Computed properties of Ba4Mg4SiGe3 (Pm)

Ba4Mg4SiGe3 was built from BaMgSi (Pnma) by replacing 75% of the Si by Ge in an ordered pattern.

Method
r2SCAN: meta-GGA DFT (VASP), gave the structure
HSE06: hybrid DFT (VASP), at the r2SCAN geometry
PBEsol: plane-wave DFT (GPAW), relaxed for itself

Computing times, on virtual CPUs of a shared Intel Xeon server
Method | k-points | One run
r2SCAN (VASP) | 3×5×3 | not given
PBEsol (GPAW) | 3×5×3 | 3.9 min on 2 CPUs
HSE06 (VASP) | 2×3×2 | not given
One run is the wall time to compute the 12-atom cell from scratch, at fixed geometry with those k-points, plus any analysis of its bands, orbitals and charges, which differs between methods.

Properties
Band gap (eV): r2SCAN gives 0.28, HSE06 gives 0.39
Formation energy (eV/atom): r2SCAN gives −0.548, PBEsol gives −0.486
Volume per atom (Å³): r2SCAN gives 28.23, PBEsol gives 27.38
Bulk modulus (GPa): r2SCAN gives 33, PBEsol gives 37
Shear modulus (GPa): r2SCAN gives 21, PBEsol gives 24
Debye temperature from elasticity (K): r2SCAN gives 238, PBEsol gives 254

The r2SCAN gap is so narrow that the bands may be crossed or inverted.

Stability
At 0 K, PBEsol finds no imaginary vibration at the zone centre.

Structure
data_Ba4Mg4SiGe3
_symmetry_space_group_name_H-M 'Pm'
_symmetry_Int_Tables_number 6
_cell_length_a 8.223
_cell_length_b 4.785
_cell_length_c 8.61
_cell_angle_alpha 90
_cell_angle_beta 90.26
_cell_angle_gamma 90
loop_
_atom_site_label
_atom_site_fract_x
_atom_site_fract_y
_atom_site_fract_z
Mg1 0.6397 0.5 0.9375
Mg2 0.3617 0 0.0648
Mg3 0.8592 0 0.4324
Mg4 0.1399 0.5 0.5654
Ge1 0.7967 0.5 0.6066
Ge2 0.2037 0 0.3929
Si1 0.7026 0 0.1071
Ge3 0.2964 0.5 0.8929
Ba1 0.5124 0.5 0.3194
Ba2 0.488 0 0.6815
Ba3 0.9864 0 0.8194
Ba4 0.0134 0.5 0.1799